Relaxed structures from a DFT study of interstitial Ar in GaAs (F-43m)

They can include metastable forms and reference structures, such as a clean host or a free molecule. Learned potentials proposed many of the starting structures, and made any amorphous part.

A periodic cell (ArAs27Ga27), relaxed in r2SCAN:
55
Lattice="-8.502 0 8.502 0 8.502 8.502 -8.502 8.502 0" pbc="T T T"
Ga -0.014 0.005 0.017
Ga -2.843 2.838 0.033
Ga -5.689 5.683 0.042
Ga -2.838 0.038 2.844
Ga -0.031 2.838 2.846
Ga -8.487 5.684 2.843
Ga -2.847 5.681 2.849
Ga -5.688 8.488 2.846
Ga -5.682 2.847 2.85
As -4.267 4.266 4.27
As -7.099 7.097 4.271
As -9.934 9.936 4.267
Ga -5.688 0.037 5.692
Ga -8.498 2.836 5.689
Ga -2.849 2.848 5.684
Ga -5.687 5.683 5.69
Ga -0.038 5.683 5.691
Ga -8.518 8.517 5.664
Ga -2.844 8.492 5.689
Ga -11.257 5.781 5.772
Ga -5.772 11.265 5.775
As -7.098 4.256 7.101
As -4.265 7.096 7.103
As -12.767 9.934 7.1
As -7.143 9.881 7.148
As -9.932 12.762 7.102
As -9.877 7.147 7.157
Ga -5.688 2.835 8.499
Ga -8.517 5.649 8.52
Ga -2.84 5.683 8.491
Ga -11.371 8.515 8.518
Ga -5.659 8.517 8.52
Ga -8.515 11.361 8.517
As -12.766 12.764 9.835
As -9.935 4.257 9.939
As -12.766 7.095 9.936
As -7.154 7.15 9.882
As -15.599 9.927 9.938
As -9.884 9.88 9.889
As -4.261 9.934 9.939
As -7.098 12.761 9.936
As -9.934 15.592 9.938
Ga -5.769 5.781 11.257
Ga -11.26 11.259 11.259
Ga -8.517 8.515 11.377
As -9.933 7.094 12.771
As -12.768 9.835 12.769
As -7.096 9.934 12.771
As -15.695 12.768 12.768
Ar -12.766 12.777 12.767
As -9.832 12.766 12.769
As -12.764 15.706 12.769
As -9.933 9.926 15.604
As -15.598 15.594 15.601
As -12.764 12.768 15.701

A periodic cell (ArAs64Ga64), relaxed in r2SCAN:
129
Lattice="-11.336 0 11.336 0 11.336 11.336 -11.336 11.336 0" pbc="T T T"
Ga -5.659 5.656 0.031
Ga -8.511 8.508 0.035
Ga -5.665 2.831 2.832
Ga -8.501 5.666 2.835
Ga -2.833 5.664 2.832
Ga -11.337 8.503 2.832
Ga -5.668 8.499 2.835
Ga -8.504 11.335 2.832
Ga -11.333 14.17 2.835
As -4.248 4.249 4.249
As -9.919 9.918 4.249
As -12.753 12.752 4.248
As -7.085 7.084 4.252
Ga -5.656 0.035 5.657
Ga -8.501 2.836 5.668
Ga -2.832 2.831 5.665
Ga -11.334 5.666 5.668
Ga -5.666 5.665 5.665
Ga -0.032 5.657 5.659
Ga -14.133 8.508 5.657
Ga -8.503 8.501 5.666
Ga -2.835 8.499 5.667
Ga -11.337 11.335 5.664
Ga -5.669 11.333 5.668
Ga -8.511 14.134 5.659
As -7.085 4.253 7.084
As -9.917 7.084 7.085
As -4.253 7.084 7.084
As -12.74 9.925 7.084
As -7.085 9.916 7.085
As -9.927 12.74 7.083
As -15.579 12.765 7.085
As -12.764 15.578 7.083
Ga -8.511 0.034 8.511
Ga -5.668 2.836 8.501
Ga -14.138 5.655 8.509
Ga -8.504 5.665 8.503
Ga -2.836 5.666 8.5
Ga -11.334 8.499 8.502
Ga -5.667 8.502 8.503
Ga -0.035 8.508 8.511
Ga -8.501 11.333 8.501
Ga -2.833 11.335 8.504
Ga -14.148 11.356 8.489
Ga -11.357 14.147 8.489
Ga -5.66 14.136 8.509
Ga -16.898 8.61 8.605
Ga -8.608 16.901 8.607
As -9.921 4.248 9.92
As -12.742 7.081 9.925
As -7.085 7.084 9.916
As -9.914 9.914 9.914
As -4.249 9.919 9.919
As -7.083 12.74 9.926
As -18.42 12.764 9.926
As -12.752 12.752 9.925
As -15.59 15.59 9.915
As -12.765 18.42 9.927
As -15.512 9.992 9.993
As -9.99 15.513 9.99
Ga -8.504 2.831 11.337
Ga -11.337 5.663 11.336
Ga -5.669 5.666 11.333
Ga -8.502 8.499 11.333
Ga -2.832 8.503 11.337
Ga -11.33 11.328 11.329
Ga -5.665 11.335 11.336
Ga -14.175 14.174 11.33
Ga -2.835 14.17 11.333
Ga -14.148 8.486 11.357
Ga -17.015 11.356 11.358
Ga -8.488 14.148 11.357
Ga -11.357 17.013 11.357
As -9.926 7.082 12.741
As -7.084 9.925 12.74
As -18.422 15.578 12.74
As -15.578 18.419 12.74
As -12.753 4.248 12.753
As -15.58 7.082 12.763
As -18.421 9.925 12.764
As -12.753 9.925 12.753
As -21.256 12.751 12.752
As -15.58 12.752 12.753
As -9.925 12.752 12.752
As -4.249 12.752 12.752
As -12.752 15.58 12.752
As -7.082 15.578 12.764
As -9.927 18.42 12.765
As -12.753 21.256 12.752
Ga -8.511 5.655 14.136
Ga -11.357 8.487 14.148
Ga -5.657 8.508 14.133
Ga -8.489 11.356 14.147
Ga -17.016 14.147 14.148
Ga -14.148 17.012 14.148
Ga -14.176 11.328 14.176
Ga -11.33 14.174 14.175
Ga -14.172 22.667 14.172
As -9.993 9.992 15.512
As -15.514 15.512 15.514
As -18.421 18.42 15.483
As -12.763 7.082 15.579
As -15.592 9.913 15.592
As -18.422 12.74 15.579
As -12.753 12.752 15.58
As -7.084 12.764 15.579
As -21.253 15.586 15.589
As -9.915 15.59 15.59
As -12.74 18.419 15.578
As -15.588 21.25 15.588
Ga -8.605 8.61 16.896
Ga -16.899 16.899 16.896
Ga -11.358 11.356 17.015
Ga -14.149 14.147 17.016
As -12.764 9.925 18.421
As -15.579 12.74 18.422
As -9.926 12.764 18.42
As -18.421 15.487 18.42
As -12.741 15.578 18.422
As -21.356 18.421 18.419
Ar -18.421 18.425 18.419
As -15.485 18.42 18.42
As -18.42 21.36 18.42
Ga -11.337 14.166 19.839
As -12.752 12.751 21.256
As -15.588 15.586 21.252
As -21.252 21.25 21.252
As -18.419 18.422 21.356
Ga -22.668 22.667 22.668

A periodic cell (ArAs27Ga27), relaxed in HSE06:
55
Lattice="-8.502 0 8.502 0 8.502 8.502 -8.502 8.502 0" pbc="T T T"
Ga -0.014 0.008 0.016
Ga -2.845 2.84 0.029
Ga -5.681 5.676 0.031
Ga -2.842 0.032 2.846
Ga -0.026 2.839 2.85
Ga -8.5 5.675 2.849
Ga -2.847 5.681 2.849
Ga -5.682 2.848 2.851
Ga -5.681 8.502 2.852
As -4.265 4.268 4.268
As -7.095 7.092 4.258
As -9.937 9.937 4.264
Ga -5.685 0.029 5.689
Ga -8.504 2.84 5.686
Ga -2.849 2.849 5.684
Ga -5.685 5.681 5.687
Ga -0.029 5.678 5.686
Ga -8.514 8.514 5.655
Ga -2.848 8.501 5.685
Ga -11.255 5.786 5.779
Ga -5.778 11.258 5.78
As -7.094 4.252 7.098
As -4.256 7.091 7.098
As -12.771 9.936 7.097
As -9.934 12.77 7.098
As -9.869 7.159 7.164
As -7.156 9.873 7.16
Ga -5.684 2.838 8.505
Ga -8.517 5.642 8.519
Ga -2.844 5.677 8.502
Ga -11.381 8.512 8.52
Ga -5.651 8.514 8.518
Ga -8.516 11.373 8.519
As -9.937 4.252 9.942
As -12.776 7.092 9.941
As -7.161 7.158 9.873
As -15.598 9.929 9.939
As -9.873 9.87 9.878
As -4.259 9.937 9.941
As -12.77 12.764 9.856
As -7.094 12.771 9.938
As -9.933 15.593 9.939
Ga -5.775 5.785 11.255
Ga -11.255 11.256 11.252
Ga -8.516 8.512 11.384
As -9.937 7.092 12.779
As -12.764 9.863 12.771
As -7.094 9.936 12.776
As -15.676 12.765 12.766
Ar -12.767 12.777 12.767
As -9.858 12.763 12.774
As -12.764 15.687 12.769
As -9.935 9.93 15.601
As -15.597 15.593 15.602
As -12.76 12.763 15.679

A periodic cell (ArAs27Ga27), relaxed in DD-RSH-CAM:
55
Lattice="-8.502 0 8.502 0 8.502 8.502 -8.502 8.502 0" pbc="T T T"
Ga -0.014 0.008 0.016
Ga -2.845 2.839 0.028
Ga -5.682 5.676 0.03
Ga -2.841 0.031 2.846
Ga -0.025 2.839 2.849
Ga -8.501 5.675 2.849
Ga -2.847 5.681 2.849
Ga -5.682 2.849 2.852
Ga -5.681 8.503 2.852
As -4.265 4.268 4.268
As -7.094 7.092 4.258
As -9.937 9.938 4.264
Ga -5.685 0.028 5.689
Ga -8.505 2.84 5.687
Ga -2.849 2.849 5.683
Ga -5.685 5.681 5.687
Ga -0.028 5.677 5.686
Ga -8.514 8.514 5.653
Ga -2.848 8.502 5.685
Ga -11.256 5.784 5.777
Ga -5.776 11.26 5.779
As -7.093 4.252 7.098
As -4.256 7.091 7.098
As -12.771 9.936 7.097
As -9.934 12.77 7.098
As -9.869 7.159 7.165
As -7.156 9.873 7.16
Ga -5.684 2.838 8.506
Ga -8.517 5.64 8.519
Ga -2.844 5.677 8.503
Ga -11.382 8.512 8.52
Ga -5.649 8.514 8.518
Ga -8.516 11.374 8.519
As -9.938 4.252 9.943
As -12.776 7.092 9.941
As -7.162 7.158 9.872
As -15.598 9.929 9.939
As -9.873 9.869 9.878
As -4.259 9.938 9.941
As -12.771 12.765 9.859
As -7.093 12.771 9.938
As -9.934 15.593 9.939
Ga -5.773 5.783 11.257
Ga -11.257 11.258 11.254
Ga -8.516 8.512 11.386
As -9.937 7.092 12.779
As -12.764 9.867 12.77
As -7.093 9.936 12.776
As -15.673 12.765 12.765
Ar -12.767 12.777 12.767
As -9.861 12.763 12.774
As -12.764 15.685 12.769
As -9.935 9.93 15.601
As -15.597 15.593 15.602
As -12.76 12.763 15.676
